Relaxed structures: MgZnSSe

In MgZnSSe, every Zn atom was replaced by Cu or Cd. Each began in the structure of MgZnSSe, and the atoms and the lattice relaxed within its symmetry.

MgCdSSe (Pmm2), held on the lattice of MgZnSSe, relaxed in PBE (VASP):
{"group": "Pmm2", "cell": {"a": 4.022, "b": 4.057, "c": 5.73}, "sites": [["Cd", "1a", 0, 0, 0.0117], ["Mg", "1d", 0.5, 0.5, 0.4845], ["S", "1c", 0.5, 0, 0.267], ["Se", "1b", 0, 0.5, 0.7368]]}
